Sc3AgZn2 (P-3m1)

This crystal was built from Sc3PtZn2 (P-3m1) by replacing Pt by Ag.

How was it computed?
Structure relaxed by r2SCAN in the program VASP. Also run on that structure: all-electron LDA (FLEUR). Relaxed separately: PBEsol (VASP) and the machine-learned potential PET-OMat-S.

Computing times, on virtual CPUs of a shared Intel Xeon server
Method | k-points | One run
r2SCAN (VASP) | 10×10×7 | not given
r2SCAN (GPAW) | 10×10×7 | 2 min on 8 CPUs
PBEsol (VASP) | 10×10×7 | not given
LDA (FLEUR) | 10×10×7 | not given
MS-B86bl (VASP) | 10×10×7 | not given
PET-OMat-S | n/a | under 1 s on 1 CPU
One run is the wall time to compute the 6-atom cell from scratch, at fixed geometry with those k-points, plus any analysis of its bands, orbitals and charges, which differs between methods.

The density of states is a broadened average over interpolated bands, and can be 20% or more from the value at the Fermi level itself.

What does the calculation predict?
Formation energy (eV/atom): r2SCAN gives −0.371, PBEsol gives −0.349, PET-OMat-S gives −0.349
Volume per atom (Å³): r2SCAN gives 19.06, PBEsol gives 18.51, PET-OMat-S gives 19.37
Bulk modulus (GPa): PET-OMat-S gives 74
Density of states at E_F (states/eV per atom): r2SCAN gives 0.73, PBEsol gives 0.91, LDA gives 0.97

It has no band gap in r2SCAN, and the states at the Fermi level are mainly Sc d.

What is known of its stability?
At 0 K, PET-OMat-S finds no imaginary vibration in a supercell of 48 atoms.

Where are the atoms?
The crystal is trigonal (P-3m1). Its primitive cell in JSON:
{"lattice_angstrom": [[4.7592, 0.0, 0.0], [-2.3796, 4.1216, 0.0], [0.0, 0.0, 5.8291]], "species": ["Sc", "Sc", "Sc", "Zn", "Zn", "Ag"], "fractional": [[0.0, 0.0, 0.0], [0.3333, 0.6667, 0.3273], [0.6667, 0.3333, 0.6727], [0.3333, 0.6667, 0.8335], [0.6667, 0.3333, 0.1665], [0.0, 0.0, 0.5]]}